Relaxed structures: HgTe

Hydrostatic pressure was applied to HgTe. The atoms and the lattice relaxed at each pressure.

HgTe (F-43m), relaxed in SCAN (GPAW):
{"group": "F-43m", "cell": {"a": 6.487}, "sites": [["Hg", "4a", 0, 0, 0], ["Te", "4c", 0.25, 0.25, 0.25]]}

HgTe (F-43m), at 2 GPa, relaxed in r2SCAN (VASP):
{"group": "F-43m", "cell": {"a": 6.481}, "sites": [["Hg", "4a", 0, 0, 0], ["Te", "4c", 0.25, 0.25, 0.25]]}

HgTe (F-43m), at 2 GPa, relaxed in PBEsol+D3(BJ) (GPAW):
{"group": "F-43m", "cell": {"a": 6.349}, "sites": [["Hg", "4a", 0, 0, 0], ["Te", "4c", 0.25, 0.25, 0.25]]}

HgTe (F-43m), at 2 GPa, relaxed in optB88-vdW (SIESTA):
{"group": "F-43m", "cell": {"a": 6.47}, "sites": [["Hg", "4a", 0, 0, 0], ["Te", "4c", 0.25, 0.25, 0.25]]}

HgTe (F-43m), at 4 GPa, relaxed in r2SCAN (VASP):
{"group": "F-43m", "cell": {"a": 6.402}, "sites": [["Hg", "4a", 0, 0, 0], ["Te", "4c", 0.25, 0.25, 0.25]]}

HgTe (F-43m), at 4 GPa, relaxed in PBEsol+D3(BJ) (GPAW):
{"group": "F-43m", "cell": {"a": 6.281}, "sites": [["Hg", "4a", 0, 0, 0], ["Te", "4c", 0.25, 0.25, 0.25]]}

HgTe (F-43m), at 4 GPa, relaxed in optB88-vdW (SIESTA):
{"group": "F-43m", "cell": {"a": 6.4}, "sites": [["Hg", "4a", 0, 0, 0], ["Te", "4c", 0.25, 0.25, 0.25]]}

HgTe (F-43m), at 8 GPa, relaxed in r2SCAN (VASP):
{"group": "F-43m", "cell": {"a": 6.278}, "sites": [["Hg", "4a", 0, 0, 0], ["Te", "4c", 0.25, 0.25, 0.25]]}

HgTe (F-43m), at 8 GPa, relaxed in PBEsol+D3(BJ) (GPAW):
{"group": "F-43m", "cell": {"a": 6.172}, "sites": [["Hg", "4a", 0, 0, 0], ["Te", "4c", 0.25, 0.25, 0.25]]}

HgTe (F-43m), at 8 GPa, relaxed in SCAN (GPAW):
{"group": "F-43m", "cell": {"a": 6.198}, "sites": [["Hg", "4a", 0, 0, 0], ["Te", "4c", 0.25, 0.25, 0.25]]}

HgTe (F-43m), at 8 GPa, relaxed in optB88-vdW (SIESTA):
{"group": "F-43m", "cell": {"a": 6.289}, "sites": [["Hg", "4a", 0, 0, 0], ["Te", "4c", 0.25, 0.25, 0.25]]}
